Relaxed structures from a DFT study of Al on Ta's site in LiTaO3 (R3c)

They can include metastable forms and reference structures, such as a clean host or a free molecule. Learned potentials proposed many of the starting structures, and made any amorphous part.

A periodic cell (AlLi16O48Ta15, charge -2), relaxed in r2SCAN:
80
Lattice="5.1374 -8.8982 0 -5.1374 -8.8982 0 -5.1374 -2.9661 -9.201" pbc="T T T"
Li -5.149 -11.812 -9.188
Li -2.601 -7.457 -9.191
Li -7.648 -7.427 -9.188
Li 0 -11.858 -8.989
Ta -5.138 -14.831 -8.474
Ta -7.747 -10.393 -8.457
Ta -2.538 -10.411 -8.455
Ta -5.125 -5.89 -8.458
O -4.186 -19.559 -7.465
O -4.155 -16.165 -7.508
O -6.784 -15.007 -7.508
O -1.658 -15.05 -7.535
O -4.464 -13.309 -7.514
O -6.683 -11.708 -7.533
O -1.511 -11.644 -7.469
O -4.211 -10.587 -7.518
O -7.06 -8.851 -7.522
O -1.923 -8.829 -7.544
O -4.132 -7.254 -7.518
O -4.564 -4.391 -7.466
Li -5.136 -8.897 -6.906
Li -2.438 -13.299 -6.835
Li -0.015 -9.021 -6.836
Li -2.668 -4.374 -6.833
Ta -2.571 -16.311 -6.189
Ta -5.135 -11.873 -6.188
Al 0.002 -11.862 -6.199
Ta -2.564 -7.419 -6.187
O -3.537 -17.632 -5.207
O -3.213 -14.783 -5.232
O -6.136 -13.188 -5.23
O -1.03 -13.122 -5.232
O -3.512 -12.04 -5.198
O -5.788 -10.33 -5.228
O -0.572 -10.349 -5.224
O -3.563 -8.749 -5.223
O -6.053 -7.61 -5.22
O -0.922 -7.624 -5.229
O -3.22 -5.914 -5.211
O -3.537 -3.229 -5.223
Li -0.014 -14.754 -4.636
Li -2.496 -10.399 -4.622
Li 2.514 -10.432 -4.634
Li 0.003 -5.931 -4.494
Ta -2.474 -13.324 -3.954
Ta -0.028 -8.991 -3.954
Ta -2.631 -4.378 -3.951
Ta -5.139 -8.9 -3.885
O -1.639 -17.981 -2.906
O -1.542 -14.679 -2.93
O -4.176 -13.571 -2.943
O 0.923 -13.556 -2.891
O -1.923 -11.813 -2.893
O -4.151 -10.225 -2.907
O 1.012 -10.222 -2.892
O -1.665 -9.115 -2.928
O -4.473 -7.381 -2.911
O 0.617 -7.397 -2.947
O -1.569 -5.735 -2.947
O -1.915 -2.895 -2.933
Li 0.003 -11.864 -2.285
Li -2.516 -7.372 -2.262
Li 2.51 -7.389 -2.26
Li 0.015 -3.026 -2.265
Ta -0.003 -14.843 -1.587
Ta -2.57 -10.372 -1.587
Ta 2.58 -10.387 -1.585
Ta 0 -5.935 -1.644
O -0.993 -16.163 -0.611
O -0.646 -13.301 -0.618
O -3.56 -11.692 -0.595
O 1.576 -11.709 -0.614
O -0.921 -10.577 -0.61
O -3.224 -8.854 -0.611
O 1.936 -8.866 -0.597
O -1.03 -7.24 -0.644
O 1.645 -6.173 -0.64
O -3.507 -6.135 -0.592
O -0.614 -4.393 -0.642
O -0.917 -1.678 -0.606

A periodic cell (AlLi16O48Ta15), relaxed in r2SCAN:
80
Lattice="5.1374 -8.8982 0 -5.1374 -8.8982 0 -5.1374 -2.9661 -9.201" pbc="T T T"
Li -5.142 -11.885 -9.157
Li -5.122 -3.021 -9.183
Li -2.6 -7.431 -9.138
Ta -5.157 -14.842 -8.49
Ta -2.558 -10.411 -8.456
Ta -5.102 -5.87 -8.492
Ta -7.748 -10.389 -8.439
O -1.632 -15.025 -7.574
O -4.548 -4.309 -7.603
O -4.214 -19.478 -7.47
O -4.125 -16.113 -7.48
O -6.797 -15.024 -7.514
O -4.525 -13.298 -7.509
O -6.735 -11.706 -7.472
O -1.599 -11.71 -7.458
O -4.233 -10.594 -7.509
O -1.931 -8.854 -7.532
O -7.037 -8.843 -7.519
O -4.123 -7.228 -7.523
Li -2.614 -13.366 -6.986
Li -5.116 -8.876 -6.878
Li -0.002 -8.892 -6.859
Li -2.662 -4.45 -6.884
Al -0.09 -11.688 -6.425
Ta -2.502 -16.303 -6.219
Ta -5.148 -11.862 -6.183
Ta -2.572 -7.424 -6.191
O -2.972 -14.657 -5.273
O -0.603 -10.266 -5.292
O -3.521 -17.546 -5.193
O -6.254 -13.128 -5.22
O -3.467 -12.089 -5.221
O -5.776 -10.334 -5.207
O -3.551 -8.76 -5.218
O -6.005 -7.629 -5.236
O -0.909 -7.576 -5.248
O -3.21 -5.929 -5.182
O -0.341 -13.023 -5.142
O 1.058 -12.348 -5.07
Li -2.495 -10.403 -4.665
Li -5.109 -5.987 -4.548
Li -0.007 -5.979 -4.522
Li -2.503 -19.102 -4.414
Ta -0.05 -8.957 -3.987
Ta -5.109 -8.907 -3.874
Ta -2.638 -13.324 -3.817
Ta -2.599 -4.527 -3.836
O 0.609 -7.331 -2.966
O -2.01 -2.893 -3.016
O -1.643 -18 -2.936
O -1.556 -14.632 -2.918
O -4.233 -13.527 -2.929
O -1.89 -11.794 -2.947
O -4.139 -10.234 -2.899
O 1.011 -10.185 -2.938
O -1.657 -9.094 -2.928
O -4.499 -7.371 -2.901
O -1.589 -5.79 -2.888
O 0.953 -13.595 -2.791
Li 0.027 -11.864 -2.499
Li 2.527 -7.427 -2.315
Li -2.578 -7.443 -2.236
Li -0.066 -2.954 -2.218
Ta -2.545 -10.369 -1.594
Ta 2.532 -10.384 -1.588
Ta -0.017 -14.848 -1.537
Ta 0.002 -6.015 -1.541
O -0.612 -4.418 -0.663
O -0.924 -1.72 -0.693
O -1.01 -16.201 -0.602
O -0.671 -13.335 -0.56
O -3.544 -11.7 -0.629
O 1.566 -11.707 -0.612
O -0.917 -10.581 -0.612
O 1.91 -8.863 -0.607
O -3.193 -8.84 -0.616
O -0.998 -7.287 -0.579
O -3.504 -6.15 -0.57
O 1.662 -6.155 -0.623
Li -2.512 -4.437 0

A periodic cell (AlLi16O48Ta15, atomic moments summing to 1.7 μB), relaxed in r2SCAN:
80
Lattice="5.1374 -8.8982 0 -5.1374 -8.8982 0 -5.1374 -2.9661 -9.201" pbc="T T T"
Li -5.154 -11.851 -9.184
Li -7.68 -7.404 -9.177
Li -2.565 -7.44 -9.175
Li -0.003 -11.863 -9.095
Ta -5.139 -14.831 -8.467
Ta -7.755 -10.388 -8.46
Ta -2.539 -10.42 -8.459
Ta -5.116 -5.888 -8.458
O -4.211 -19.53 -7.488
O -4.135 -16.145 -7.494
O -6.776 -15.036 -7.496
O -1.642 -15.036 -7.531
O -4.492 -13.3 -7.501
O -6.705 -11.699 -7.528
O -1.524 -11.68 -7.499
O -4.213 -10.585 -7.511
O -7.058 -8.848 -7.516
O -1.919 -8.85 -7.537
O -4.131 -7.256 -7.51
O -4.53 -4.383 -7.491
Li -2.537 -13.32 -6.9
Li -5.136 -8.895 -6.869
Li 0.015 -8.93 -6.895
Li -2.609 -4.446 -6.888
Al -0.001 -11.862 -6.377
Ta -2.539 -16.323 -6.198
Ta -5.147 -11.838 -6.201
Ta -2.587 -7.441 -6.195
O -3.551 -17.614 -5.203
O -3.122 -14.731 -5.247
O -6.226 -13.138 -5.245
O -0.932 -13.05 -5.223
O -3.529 -12.066 -5.193
O -0.577 -10.459 -5.229
O -5.794 -10.316 -5.224
O -3.569 -8.762 -5.219
O -0.917 -7.717 -5.241
O -6.037 -7.609 -5.217
O -3.196 -5.914 -5.205
O -3.626 -3.173 -5.229
Li 0.013 -14.791 -4.607
Li -2.541 -10.405 -4.593
Li 2.537 -10.392 -4.592
Li 0.002 -5.941 -4.542
Ta -2.571 -13.326 -3.876
Ta -5.14 -8.898 -3.872
Ta 0.022 -8.909 -3.876
Ta -2.578 -4.471 -3.87
O -1.645 -17.994 -2.909
O -1.554 -14.654 -2.928
O -4.217 -13.561 -2.934
O 0.925 -13.539 -2.908
O -1.914 -11.817 -2.905
O -4.14 -10.221 -2.905
O 0.999 -10.23 -2.905
O -1.637 -9.121 -2.932
O -4.481 -7.368 -2.913
O 0.645 -7.366 -2.935
O -1.555 -5.779 -2.932
O -1.936 -2.916 -2.937
Li -2.547 -7.416 -2.265
Li 2.557 -7.4 -2.262
Li -0.007 -2.983 -2.265
Li 0.001 -11.866 -2.235
Ta -0.005 -14.836 -1.584
Ta -2.565 -10.378 -1.583
Ta 2.574 -10.39 -1.581
Ta 0.004 -5.934 -1.543
O -0.998 -16.155 -0.62
O -0.634 -13.299 -0.614
O -3.559 -11.701 -0.601
O 1.57 -11.701 -0.609
O -0.924 -10.588 -0.607
O 1.928 -8.858 -0.609
O -3.21 -8.849 -0.62
O -1.013 -7.255 -0.627
O 1.656 -6.151 -0.626
O -3.498 -6.13 -0.601
O -0.635 -4.394 -0.626
O -0.919 -1.691 -0.618

A periodic cell (AlLi16O48Ta15, charge +2), relaxed in r2SCAN:
80
Lattice="5.1374 -8.8982 0 -5.1374 -8.8982 0 -5.1374 -2.9661 -9.201" pbc="T T T"
Li -2.659 -16.349 -9.173
Li -5.139 -11.897 -9.119
Li -2.545 -7.415 -9.115
Ta -5.199 -6.127 -8.574
Ta -5.153 -14.822 -8.487
Ta -2.559 -10.39 -8.47
Ta -7.741 -10.36 -8.43
O -4.245 -19.326 -7.49
O -4.079 -16.071 -7.492
O -6.778 -15.073 -7.511
O -4.534 -13.274 -7.516
O -1.518 -11.675 -7.484
O -4.2 -10.6 -7.488
O -1.896 -8.863 -7.524
O -7.058 -8.807 -7.513
O -4.143 -7.317 -7.508
O -1.583 -14.942 -7.432
O -6.732 -11.662 -7.446
O -4.363 -4.482 -7.448
Li -2.615 -13.3 -7.027
Li -5.119 -17.586 -6.896
Li -7.578 -13.377 -6.884
Li -5.146 -8.925 -6.835
Al -0.136 -11.324 -6.417
Ta -2.527 -16.29 -6.153
Ta -5.138 -11.851 -6.172
Ta -2.579 -7.463 -6.182
O 0.237 -13.186 -6.082
O -3.895 -3.403 -5.433
O -3.558 -17.569 -5.181
O -3.114 -14.697 -5.186
O -6.197 -13.163 -5.214
O -3.445 -12.112 -5.206
O -5.77 -10.333 -5.195
O -3.554 -8.775 -5.191
O -6.028 -7.628 -5.195
O -0.908 -7.621 -5.236
O -3.165 -5.942 -5.179
O -0.708 -10.303 -5.146
Li -5.147 -14.88 -4.733
Li -2.561 -10.42 -4.546
Li -5.036 -6.073 -4.468
Li -2.491 -19.086 -4.418
Ta -5.111 -8.914 -3.857
Ta -0.067 -8.947 -3.913
Ta -2.56 -4.554 -3.839
Ta -2.794 -13.336 -3.733
O -1.575 -14.604 -2.969
O 0.876 -13.57 -2.962
O -2.026 -2.905 -3.018
O -1.636 -18.026 -2.908
O -1.947 -11.822 -2.916
O -4.139 -10.235 -2.872
O 1.001 -10.194 -2.915
O -1.663 -9.082 -2.856
O -4.507 -7.36 -2.916
O 0.626 -7.334 -2.921
O -4.353 -13.475 -2.805
O -1.618 -5.801 -2.842
Li -2.538 -16.33 -2.322
Li -0.016 -11.862 -2.327
Li -0.123 -2.873 -2.297
Li -2.633 -7.441 -2.204
Ta -0.02 -14.821 -1.575
Ta 2.532 -10.388 -1.569
Ta 0.002 -6.094 -1.556
Ta -2.578 -10.357 -1.542
O -1.046 -16.154 -0.662
O -0.648 -13.302 -0.602
O 1.552 -11.724 -0.624
O -0.927 -10.579 -0.6
O -3.239 -8.853 -0.557
O 1.924 -8.871 -0.582
O -1.015 -7.312 -0.561
O -3.508 -6.15 -0.623
O 1.629 -6.132 -0.588
O -0.721 -4.487 -0.575
O -0.935 -1.758 -0.635
O -3.582 -11.67 -0.519
Li -0.058 -17.818 -0.101

A periodic cell (AlLi16O48Ta15, charge +4), relaxed in r2SCAN:
80
Lattice="5.1374 -8.8982 0 -5.1374 -8.8982 0 -5.1374 -2.9661 -9.201" pbc="T T T"
Li -2.651 -16.381 -9.152
Li -7.625 -16.27 -9.138
Li -5.137 -11.871 -9.102
Ta -5.163 -6.123 -8.722
Ta -5.103 -14.79 -8.521
Ta -2.593 -10.35 -8.497
Ta -7.726 -10.374 -8.411
O -6.708 -15.066 -7.489
O -1.58 -14.926 -7.472
O -1.634 -11.696 -7.52
O -4.227 -10.56 -7.491
O -7.051 -8.792 -7.498
O -1.903 -8.849 -7.477
O -4.116 -7.169 -7.475
O -4.196 -19.436 -7.408
O -4.07 -16.033 -7.437
O -4.551 -13.277 -7.448
O -6.738 -11.678 -7.42
O -4.56 -4.315 -7.123
Li -2.663 -13.311 -6.999
Li -5.068 -17.643 -6.883
Li -5.12 -8.856 -6.85
Li -7.497 -13.423 -6.85
Al -0.282 -11.376 -6.494
Ta -5.119 -11.775 -6.162
Ta -2.549 -7.442 -6.198
Ta -2.481 -16.309 -6.143
O -0.091 -13.877 -6.123
Li -5.061 -14.788 -5.469
O -0.613 -12.913 -5.319
O -3.525 -17.547 -5.158
O -3.057 -14.663 -5.234
O -6.205 -13.116 -5.194
O -3.476 -12.064 -5.168
O -5.77 -10.284 -5.173
O -0.628 -10.275 -5.186
O -3.538 -8.711 -5.183
O -5.994 -7.584 -5.17
O -0.896 -7.566 -5.195
O -3.133 -5.774 -5.225
Li -2.532 -10.392 -4.53
Li -2.457 -19.062 -4.395
Li -4.992 -6.08 -4.327
Ta -0.02 -8.931 -3.929
Ta -2.739 -13.342 -3.761
Ta -5.078 -8.887 -3.847
Ta -2.404 -4.613 -3.737
O 0.959 -13.536 -2.987
O -1.96 -2.921 -2.974
O -1.589 -18.015 -2.872
O -1.531 -14.596 -2.945
O -1.921 -11.806 -2.919
O -4.094 -10.196 -2.864
O 1.05 -10.208 -2.933
O -1.616 -9.074 -2.865
O -4.474 -7.339 -2.876
O -4.288 -13.508 -2.788
O 0.731 -7.411 -2.841
O -1.578 -5.902 -2.755
Li 0.015 -11.869 -2.396
Li -5.189 -11.763 -2.442
Li -2.45 -16.322 -2.347
Li -2.622 -7.48 -2.141
Ta -0.004 -14.792 -1.558
Ta 2.544 -10.367 -1.573
Ta -2.502 -10.348 -1.576
Ta 0.076 -6.151 -1.576
O -1.034 -16.107 -0.639
O -0.614 -13.257 -0.613
O 1.62 -11.717 -0.588
O -0.874 -10.547 -0.597
O 1.93 -8.851 -0.586
O -3.189 -8.847 -0.556
O -3.516 -6.153 -0.567
O -0.708 -4.481 -0.595
O -0.89 -1.707 -0.618
O -3.531 -11.653 -0.522
O -0.974 -7.284 -0.509
O 1.67 -6.064 -0.547
Li -5.157 -8.859 -0.391

A periodic cell (AlLi16O48Ta15, charge -1, atomic moments summing to 0.8 μB), relaxed in r2SCAN:
80
Lattice="5.1374 -8.8982 0 -5.1374 -8.8982 0 -5.1374 -2.9661 -9.201" pbc="T T T"
Li -5.149 -11.841 -9.199
Li -7.654 -7.407 -9.196
Li -2.591 -7.438 -9.171
Li -0.004 -11.876 -9.02
Ta -5.146 -14.835 -8.48
Ta -7.751 -10.388 -8.462
Ta -2.534 -10.406 -8.457
Ta -5.116 -5.887 -8.467
O -4.187 -19.541 -7.467
O -4.147 -16.152 -7.503
O -6.789 -15.013 -7.511
O -1.652 -15.044 -7.547
O -4.481 -13.305 -7.513
O -6.69 -11.704 -7.532
O -1.526 -11.66 -7.473
O -4.206 -10.583 -7.51
O -7.053 -8.849 -7.522
O -1.922 -8.833 -7.536
O -4.13 -7.247 -7.517
O -4.565 -4.381 -7.476
Li -2.515 -13.324 -6.905
Li -5.124 -8.881 -6.887
Li -0.018 -8.984 -6.842
Li -2.661 -4.403 -6.835
Al -0.016 -11.813 -6.262
Ta -2.553 -16.325 -6.205
Ta -5.142 -11.853 -6.205
Ta -2.565 -7.416 -6.189
O -3.141 -14.74 -5.253
O -3.539 -17.609 -5.203
O -6.193 -13.15 -5.239
O -0.957 -13.089 -5.217
O -3.508 -12.064 -5.203
O -5.788 -10.325 -5.229
O -0.579 -10.332 -5.238
O -3.563 -8.746 -5.223
O -6.041 -7.611 -5.229
O -0.922 -7.61 -5.228
O -3.221 -5.902 -5.207
O -3.612 -3.225 -5.212
Li -0.007 -14.78 -4.675
Li -2.506 -10.395 -4.662
Li 2.51 -10.417 -4.569
Li 0.011 -5.957 -4.503
Ta -0.034 -8.978 -3.954
Ta -2.551 -13.326 -3.888
Ta -5.137 -8.898 -3.882
Ta -2.599 -4.439 -3.889
O 0.615 -7.373 -2.955
O -1.642 -17.986 -2.914
O -1.555 -14.663 -2.925
O -4.201 -13.559 -2.94
O 0.924 -13.542 -2.885
O -1.907 -11.813 -2.907
O -4.146 -10.224 -2.91
O 1.013 -10.212 -2.902
O -1.662 -9.108 -2.921
O -4.481 -7.371 -2.912
O -1.569 -5.753 -2.934
O -1.933 -2.901 -2.939
Li 0.006 -11.848 -2.293
Li -2.538 -7.397 -2.267
Li 2.517 -7.411 -2.286
Li -0.01 -3.001 -2.248
Ta -0.008 -14.843 -1.582
Ta -2.57 -10.367 -1.589
Ta 2.573 -10.38 -1.582
Ta 0.01 -5.96 -1.596
O -0.991 -16.163 -0.607
O -0.648 -13.307 -0.611
O -3.559 -11.691 -0.606
O 1.573 -11.701 -0.611
O -0.924 -10.58 -0.614
O 1.935 -8.855 -0.601
O -3.221 -8.85 -0.611
O -1.02 -7.253 -0.629
O 1.653 -6.159 -0.632
O -3.504 -6.134 -0.596
O -0.616 -4.4 -0.647
O -0.917 -1.682 -0.618

A periodic cell (AlLi16O48Ta15, charge +1, atomic moments summing to 0.9 μB), relaxed in r2SCAN:
80
Lattice="5.1374 -8.8982 0 -5.1374 -8.8982 0 -5.1374 -2.9661 -9.201" pbc="T T T"
Li -5.136 -11.913 -9.154
Li -7.663 -7.396 -9.19
Li -2.587 -7.407 -9.141
Ta -5.155 -14.847 -8.486
Ta -7.732 -10.377 -8.456
Ta -2.586 -10.393 -8.476
Ta -5.12 -5.865 -8.484
O -4.587 -4.28 -7.562
O -4.237 -19.41 -7.535
O -4.123 -16.105 -7.481
O -6.8 -15.032 -7.528
O -1.643 -15.005 -7.55
O -4.55 -13.28 -7.524
O -1.639 -11.701 -7.463
O -4.242 -10.593 -7.514
O -7.042 -8.833 -7.521
O -1.95 -8.844 -7.533
O -4.136 -7.202 -7.505
O -6.773 -11.702 -7.442
Li -2.659 -13.354 -7.001
Li -2.625 -4.489 -6.986
Li -5.146 -17.733 -6.87
Li -5.12 -8.878 -6.874
Al -0.117 -11.575 -6.569
Ta -2.499 -16.307 -6.208
Ta -5.166 -11.86 -6.186
Ta -2.581 -7.416 -6.194
O -3.012 -14.657 -5.259
O -0.586 -10.274 -5.322
O -3.521 -17.55 -5.194
O -6.216 -13.15 -5.193
O -0.104 -12.885 -5.179
O -3.473 -12.1 -5.222
O -5.778 -10.326 -5.216
O -3.557 -8.748 -5.218
O -6.01 -7.614 -5.228
O -0.921 -7.591 -5.249
O -3.199 -5.876 -5.196
O 1.119 -12.282 -5.128
Li -2.494 -10.41 -4.67
Li 0.006 -6.023 -4.549
Li -2.488 -19.095 -4.435
Li -5.07 -6.025 -4.45
Ta -0.04 -8.968 -3.984
Ta -5.112 -8.917 -3.875
Ta -2.739 -13.343 -3.781
Ta -2.523 -4.578 -3.793
O -1.552 -14.612 -2.955
O -1.898 -11.822 -2.975
O 1.011 -10.221 -2.957
O -1.657 -9.123 -2.95
O 0.604 -7.341 -2.951
O -1.995 -2.918 -2.998
O -1.644 -18.011 -2.939
O -4.315 -13.525 -2.894
O -4.145 -10.24 -2.902
O -4.504 -7.371 -2.909
O 0.953 -13.591 -2.849
O -1.591 -5.855 -2.843
Li 0.01 -11.877 -2.298
Li 2.544 -7.429 -2.341
Li -2.599 -7.488 -2.23
Li -0.084 -2.938 -2.198
Ta -0.012 -14.845 -1.55
Ta -2.548 -10.38 -1.604
Ta 2.524 -10.379 -1.596
Ta 0.003 -6.029 -1.512
O -0.935 -1.722 -0.688
O -1.014 -16.181 -0.615
O -0.66 -13.317 -0.593
O -3.556 -11.685 -0.611
O 1.556 -11.706 -0.62
O -0.912 -10.6 -0.637
O 1.908 -8.859 -0.619
O -3.179 -8.846 -0.631
O -0.984 -7.313 -0.552
O -3.491 -6.146 -0.601
O 1.673 -6.139 -0.622
O -0.615 -4.43 -0.618
Li -5.124 -8.938 -0.101

A periodic cell (AlLi16O48Ta15, charge +3, atomic moments summing to 0.9 μB), relaxed in r2SCAN:
80
Lattice="5.1374 -8.8982 0 -5.1374 -8.8982 0 -5.1374 -2.9661 -9.201" pbc="T T T"
Li -2.624 -16.358 -9.13
Li -7.647 -16.259 -9.126
Li -5.129 -11.877 -9.105
Ta -5.202 -6.128 -8.69
Ta -5.106 -14.811 -8.508
Ta -2.586 -10.338 -8.494
Ta -7.724 -10.38 -8.415
O -1.627 -15.004 -7.552
O -6.73 -15.048 -7.491
O -1.634 -11.695 -7.536
O -4.226 -10.565 -7.5
O -7.046 -8.818 -7.497
O -1.906 -8.843 -7.482
O -4.12 -7.177 -7.477
O -4.196 -19.451 -7.413
O -4.107 -16.059 -7.436
O -4.542 -13.289 -7.449
O -6.736 -11.689 -7.429
O -4.586 -4.324 -7.063
Li -2.636 -13.346 -7.043
Li -5.084 -17.65 -6.852
Li -7.52 -13.416 -6.847
Li -5.113 -8.86 -6.847
Al -0.291 -11.377 -6.495
Ta -2.47 -16.296 -6.171
Ta -5.117 -11.783 -6.164
Ta -2.552 -7.416 -6.183
O -0.146 -13.836 -6.04
Li -5.05 -14.786 -5.454
O -3.042 -14.656 -5.251
O -0.641 -12.831 -5.258
O -3.521 -17.536 -5.169
O -6.197 -13.115 -5.195
O -3.477 -12.056 -5.17
O -5.769 -10.285 -5.183
O -0.636 -10.24 -5.216
O -3.534 -8.712 -5.185
O -5.993 -7.59 -5.179
O -0.895 -7.558 -5.198
O -3.12 -5.799 -5.196
Li -2.525 -10.378 -4.531
Li -2.458 -19.045 -4.403
Li -4.958 -6.082 -4.337
Ta -5.075 -8.891 -3.853
Ta -0.018 -8.924 -3.941
Ta -2.72 -13.338 -3.776
Ta -2.4 -4.621 -3.732
O -1.518 -14.595 -2.955
O 0.975 -13.546 -2.965
O -1.952 -2.922 -2.972
O -1.589 -18.013 -2.882
O -1.918 -11.803 -2.915
O -4.097 -10.201 -2.87
O 1.052 -10.211 -2.95
O -1.609 -9.081 -2.87
O -4.47 -7.348 -2.874
O -4.269 -13.514 -2.806
O 0.737 -7.404 -2.849
O -1.57 -5.91 -2.759
Li 0.024 -11.866 -2.384
Li -5.181 -11.776 -2.411
Li -2.444 -16.316 -2.345
Li -2.608 -7.493 -2.141
Ta 0.013 -14.786 -1.559
Ta -2.509 -10.361 -1.566
Ta 2.543 -10.367 -1.579
Ta 0.082 -6.147 -1.576
O -1.027 -16.105 -0.644
O -0.627 -13.261 -0.614
O 1.603 -11.707 -0.597
O -0.881 -10.55 -0.593
O -3.195 -8.841 -0.57
O 1.932 -8.847 -0.598
O -3.507 -6.144 -0.563
O 1.676 -6.063 -0.556
O -0.691 -4.483 -0.615
O -0.898 -1.703 -0.621
O -3.543 -11.638 -0.515
O -0.968 -7.292 -0.518
Li -5.165 -8.861 -0.365

A periodic cell (AlLi16O48Ta15), relaxed in r2SCAN:
80
Lattice="5.1374 -8.8982 0 -5.1374 -8.8982 0 -5.1374 -2.9661 -9.201" pbc="T T T"
Li -2.623 -16.33 -9.165
Li -5.114 -11.883 -9.146
Li -0.083 -11.786 -9.118
Li -2.574 -7.446 -9.15
Ta -5.22 -6.088 -8.561
Ta -5.155 -14.83 -8.464
Ta -2.541 -10.362 -8.468
Ta -7.724 -10.4 -8.439
O -1.718 -15.097 -7.575
O -1.919 -8.776 -7.572
O -4.181 -19.51 -7.469
O -4.168 -16.156 -7.486
O -6.796 -14.991 -7.499
O -4.455 -13.295 -7.533
O -6.673 -11.713 -7.493
O -1.452 -11.545 -7.51
O -4.194 -10.58 -7.505
O -7.067 -8.868 -7.499
O -4.161 -7.273 -7.494
O -4.748 -4.523 -7.173
Li -2.377 -13.257 -6.917
Li -0.033 -8.903 -6.877
Li -5.135 -8.924 -6.834
Li -2.597 -4.412 -6.741
Ta -2.572 -16.309 -6.172
Ta -5.095 -11.884 -6.199
Al 0.109 -11.646 -6.229
Ta -2.574 -7.417 -6.178
O -0.507 -13.38 -5.931
O -3.371 -12.11 -5.259
O -3.56 -17.62 -5.194
O -3.148 -14.744 -5.19
O -6.088 -13.178 -5.204
O -5.722 -10.354 -5.21
O -0.602 -10.382 -5.165
O -3.553 -8.745 -5.205
O -0.924 -7.655 -5.229
O -6.056 -7.642 -5.227
O -3.16 -5.885 -5.205
O -3.463 -3.146 -5.221
Li -5.086 -5.946 -4.651
Li -7.69 -10.38 -4.594
Li -2.509 -10.414 -4.621
Li -0.112 -5.997 -4.571
Ta -0.03 -8.993 -3.939
Ta -5.136 -8.904 -3.873
Ta -2.623 -4.329 -3.942
Ta -2.742 -13.333 -3.794
O -1.534 -14.592 -3.015
O 0.631 -7.35 -2.95
O -1.631 -17.993 -2.9
O 0.92 -13.52 -2.917
O -1.935 -11.829 -2.923
O -4.141 -10.228 -2.891
O 1.01 -10.198 -2.866
O -1.657 -9.102 -2.888
O -4.488 -7.351 -2.941
O -1.566 -5.729 -2.926
O -1.904 -2.881 -2.896
O -4.282 -13.457 -2.835
Li -2.591 -7.369 -2.326
Li 2.57 -7.396 -2.259
Li -0.013 -11.849 -2.248
Li -0.068 -2.892 -2.249
Ta 0.013 -14.807 -1.611
Ta -2.572 -10.352 -1.567
Ta 2.558 -10.374 -1.559
Ta -0.065 -6.061 -1.622
O -1.045 -16.111 -0.694
O -0.636 -13.286 -0.622
O 1.561 -11.702 -0.609
O -0.931 -10.587 -0.61
O -3.253 -8.875 -0.568
O 1.939 -8.843 -0.588
O -1.026 -7.324 -0.615
O -3.507 -6.161 -0.607
O 1.603 -6.122 -0.65
O -0.698 -4.455 -0.594
O -0.918 -1.685 -0.567
O -3.594 -11.655 -0.514
